Relaxed structures: Cs2SnZn2Te4

Films of Cs2SnZn2Te4 with (010) faces were cut to different thicknesses. Each has the bulk's composition, and bare surfaces. Indices refer to the conventional cell of the ordered crystal (C2/m). The in-plane lattice was held at the bulk's, and all atoms relaxed.

Cs2SnZn2Te4 (C2/m), relaxed in PBEsol:
{"group": "C2/m", "cell": {"a": 16.765, "b": 4.48, "c": 8.78, "beta": 109.05}, "sites": [["Cs", "4i", 0.132, 0, 0.5514], ["Sn", "2a", 0, 0, 0], ["Te", "4i", 0.02, 0.5, 0.7613], ["Te", "4i", 0.2004, 0, 0.1572], ["Zn", "4i", 0.17, 0.5, 0.971]]}

The (010) surface of Cs2SnZn2Te4 (C2/m), 4.5 Å film, relaxed in HSE06:
18
Lattice="16.5116 -0.0107 0 -1.8352 8.7754 0 0 0 15.2426" pbc="T T F"
Cs 10.505 0.918 6.232
Cs 4.17 7.846 6.232
Te 3.95 4.013 6.509
Sn 7.338 4.383 6.454
Te 10.726 4.752 6.509
Te -0.259 2.207 6.965
Te 14.936 6.558 6.964
Zn 2.266 2.1 7.113
Zn 12.41 6.665 7.112
Zn 5.072 2.282 8.13
Zn 9.605 6.482 8.131
Te 7.598 2.176 8.278
Te 7.079 6.589 8.279
Te 3.389 0.369 8.734
Te 11.288 8.395 8.734
Sn 0 -0.001 8.788
Cs 13.344 3.454 9.01
Cs 1.333 5.312 9.011

The (010) surface of Cs2SnZn2Te4 (C2/m), 4.5 Å film, relaxed in PBEsol:
18
Lattice="16.1891 -0.0005 0 -1.794 8.5936 0 0 0 15.2426" pbc="T T F"
Cs 10.32 0.876 6.245
Cs 4.075 7.717 6.245
Te 3.893 3.949 6.472
Sn 7.197 4.297 6.466
Te 10.501 4.644 6.471
Te 14.667 6.382 6.95
Te -0.272 2.211 6.951
Zn 2.229 2.062 7.138
Zn 12.166 6.531 7.138
Zn 4.968 2.235 8.104
Zn 9.427 6.358 8.105
Te 7.47 2.086 8.292
Te 6.926 6.508 8.293
Sn 0 0 8.777
Te 3.304 0.347 8.771
Te 11.091 8.246 8.771
Cs 13.066 3.42 8.997
Cs 1.329 5.173 8.997

The (010) surface of Cs2SnZn2Te4 (C2/m), 4.5 Å film, relaxed in r2SCAN:
18
Lattice="16.4736 0.0052 0 -1.8225 8.7749 0 0 0 15.2426" pbc="T T F"
Cs 10.507 0.925 6.195
Cs 4.146 7.854 6.195
Sn 7.326 4.392 6.434
Te 3.932 4.002 6.474
Te 10.718 4.778 6.474
Te -0.245 2.22 6.987
Te 14.895 6.559 6.985
Zn 2.269 2.109 7.16
Zn 12.381 6.672 7.158
Zn 5.056 2.281 8.083
Zn 9.596 6.498 8.085
Te 7.57 2.17 8.255
Te 7.082 6.611 8.258
Te 3.393 0.388 8.769
Te 11.259 8.392 8.769
Sn -1.823 8.773 8.808
Cs 13.292 3.47 9.048
Cs 1.357 5.311 9.048

The (010) surface of Cs2SnZn2Te4 (C2/m), 6.7 Å film, relaxed in HSE06:
27
Lattice="16.5116 -0.0107 0 -1.8352 8.7754 0 0 0 17.4826" pbc="T T F"
Cs 13.743 0.477 5.011
Cs 0.919 8.295 5
Te 0.079 2.232 6.295
Te 14.588 6.534 6.293
Te 4.047 4.365 6.424
Te 10.621 4.401 6.445
Sn 7.342 4.403 6.658
Zn 2.453 2.466 7.06
Zn 12.217 6.303 7.07
Sn 0 0 8.741
Te 3.305 0.573 8.734
Te 7.291 2.325 8.72
Cs 13.79 3.304 8.747
Zn 4.879 3.415 8.728
Cs 0.887 5.46 8.735
Te 11.371 8.192 8.749
Zn 9.797 5.349 8.755
Te 7.385 6.439 8.762
Zn 2.459 2.462 10.413
Zn 12.223 6.299 10.422
Sn 7.335 4.362 10.825
Te 4.056 4.364 11.038
Te 10.629 4.4 11.059
Te 0.089 2.23 11.19
Te 14.598 6.533 11.188
Cs 13.758 0.47 12.483
Cs 0.933 8.288 12.472

The (010) surface of Cs2SnZn2Te4 (C2/m), 6.7 Å film, relaxed in PBEsol:
27
Lattice="16.1891 -0.0005 0 -1.794 8.5936 0 0 0 17.4826" pbc="T T F"
Cs 13.461 0.426 5.098
Cs 0.9 8.186 5.072
Te 0.067 2.215 6.332
Te 14.315 6.381 6.331
Te 3.967 4.333 6.439
Te 10.43 4.254 6.459
Sn 7.202 4.298 6.679
Zn 2.419 2.441 7.127
Zn 11.969 6.155 7.141
Sn 0 0 8.741
Te 3.27 0.529 8.731
Te 7.114 2.22 8.739
Zn 4.767 3.379 8.732
Cs 0.863 5.349 8.731
Te 7.281 6.373 8.744
Cs 13.532 3.244 8.751
Zn 9.628 5.214 8.751
Te 11.125 8.064 8.752
Zn 2.426 2.438 10.341
Zn 11.976 6.152 10.355
Sn 7.193 4.295 10.803
Te 3.965 4.339 11.023
Te 10.428 4.26 11.044
Te 0.08 2.212 11.152
Te 14.328 6.378 11.15
Cs 13.495 0.408 12.411
Cs 0.934 8.167 12.384

The (010) surface of Cs2SnZn2Te4 (C2/m), 6.7 Å film, relaxed in r2SCAN:
27
Lattice="16.4736 0.0052 0 -1.8225 8.7749 0 0 0 17.4826" pbc="T T F"
Cs 13.663 0.502 5.037
Cs 0.972 8.289 5.024
Te 0.099 2.24 6.293
Te 14.544 6.541 6.29
Te 4.031 4.357 6.433
Te 10.613 4.424 6.455
Sn 7.328 4.413 6.663
Zn 2.456 2.456 7.086
Zn 12.19 6.329 7.093
Sn 0 0 8.741
Te 3.306 0.558 8.735
Te 7.256 2.315 8.717
Cs 13.773 3.336 8.747
Zn 4.858 3.408 8.727
Cs 0.878 5.444 8.735
Te 11.345 8.222 8.748
Zn 9.793 5.372 8.755
Te 7.395 6.465 8.765
Zn 2.461 2.451 10.389
Zn 12.195 6.324 10.396
Sn 7.323 4.367 10.82
Te 4.038 4.356 11.027
Te 10.621 4.423 11.05
Te 0.107 2.239 11.192
Te 14.552 6.54 11.19
Cs 0.988 8.278 12.446
Cs 13.679 0.491 12.459

The (010) surface of Cs2SnZn2Te4 (C2/m), 9.0 Å film, relaxed in HSE06:
36
Lattice="16.5116 -0.0107 0 -1.8352 8.7754 0 0 0 19.7225" pbc="T T F"
Cs 10.627 0.72 6.226
Cs 4.05 8.045 6.226
Te -0.102 2.21 6.337
Te 14.778 6.554 6.337
Sn 7.338 4.382 6.549
Te 4.054 4.186 6.575
Te 10.623 4.578 6.575
Zn 2.337 2.282 6.914
Zn 12.339 6.482 6.914
Sn 0 0 8.254
Te 7.443 2.105 8.34
Te 7.233 6.659 8.34
Te 3.251 0.484 8.695
Zn 4.923 2.808 8.697
Cs 13.737 3.478 8.743
Cs 0.939 5.287 8.743
Zn 9.753 5.957 8.697
Te 11.425 8.281 8.695
Cs 10.113 0.894 10.98
Zn 2.415 1.575 11.026
Te 4.087 3.899 11.028
Te 10.589 4.866 11.028
Zn 12.261 7.19 11.026
Cs 4.564 7.871 10.98
Te -0.105 2.277 11.382
Te 14.782 6.488 11.382
Sn 7.338 4.382 11.469
Zn 5.001 2.1 12.808
Zn 9.675 6.665 12.808
Te 3.285 0.196 13.147
Te 11.392 8.569 13.147
Sn 0 0 13.173
Te 7.44 2.172 13.385
Te 7.236 6.593 13.385
Cs 13.223 3.652 13.496
Cs 1.453 5.113 13.496

The (010) surface of Cs2SnZn2Te4 (C2/m), 9.0 Å film, relaxed in PBEsol:
36
Lattice="16.1891 -0.0005 0 -1.794 8.5936 0 0 0 19.7225" pbc="T T F"
Cs 10.425 0.713 6.322
Cs 3.97 7.88 6.322
Te -0.142 2.192 6.44
Te 14.537 6.402 6.44
Te 3.991 4.046 6.548
Te 10.404 4.547 6.548
Sn 7.198 4.296 6.619
Zn 2.281 2.183 6.987
Zn 12.114 6.41 6.987
Sn 0 0 8.396
Te 7.344 2.035 8.432
Te 7.051 6.558 8.431
Zn 4.82 2.704 8.677
Zn 9.575 5.889 8.677
Te 3.181 0.424 8.769
Cs 13.427 3.478 8.764
Cs 0.968 5.116 8.764
Te 11.214 8.169 8.769
Cs 9.96 0.819 10.958
Zn 2.377 1.593 11.046
Te 4.017 3.873 10.954
Te 10.378 4.72 10.954
Zn 12.018 7 11.046
Cs 4.436 7.774 10.958
Te -0.146 2.262 11.291
Sn 7.198 4.297 11.327
Te 14.541 6.331 11.291
Zn 4.917 2.113 12.736
Zn 9.478 6.479 12.736
Sn 0 0 13.104
Te 3.206 0.25 13.175
Te 11.189 8.343 13.175
Te 7.34 2.105 13.282
Te 7.055 6.488 13.283
Cs 12.962 3.583 13.401
Cs 1.433 5.01 13.401

The (010) surface of Cs2SnZn2Te4 (C2/m), 9.0 Å film, relaxed in r2SCAN:
36
Lattice="16.4736 0.0052 0 -1.8225 8.7749 0 0 0 19.7225" pbc="T T F"
Cs 10.634 0.734 6.202
Cs 4.017 8.047 6.202
Te -0.088 2.223 6.352
Te 14.739 6.557 6.352
Sn 7.326 4.39 6.54
Te 4.038 4.167 6.569
Te 10.613 4.614 6.569
Zn 2.334 2.274 6.956
Zn 12.317 6.506 6.956
Sn 0 0 8.263
Te 7.428 2.102 8.331
Te 7.223 6.678 8.331
Te 3.238 0.483 8.725
Zn 4.914 2.793 8.682
Zn 9.737 5.987 8.682
Te 11.413 8.297 8.725
Cs 13.703 3.509 8.78
Cs 0.948 5.271 8.78
Cs 10.096 0.886 10.942
Cs 4.555 7.894 10.942
Zn 2.411 1.597 11.041
Te 4.088 3.907 10.998
Te 10.563 4.873 10.998
Zn 12.24 7.184 11.041
Te -0.103 2.288 11.392
Te 14.754 6.492 11.392
Sn 7.326 4.39 11.46
Zn 4.991 2.116 12.767
Zn 9.66 6.665 12.767
Sn 0 0 13.182
Te 3.287 0.224 13.153
Te 11.364 8.557 13.153
Te 7.414 2.167 13.371
Te 7.237 6.613 13.371
Cs 13.165 3.662 13.521
Cs 1.486 5.118 13.521
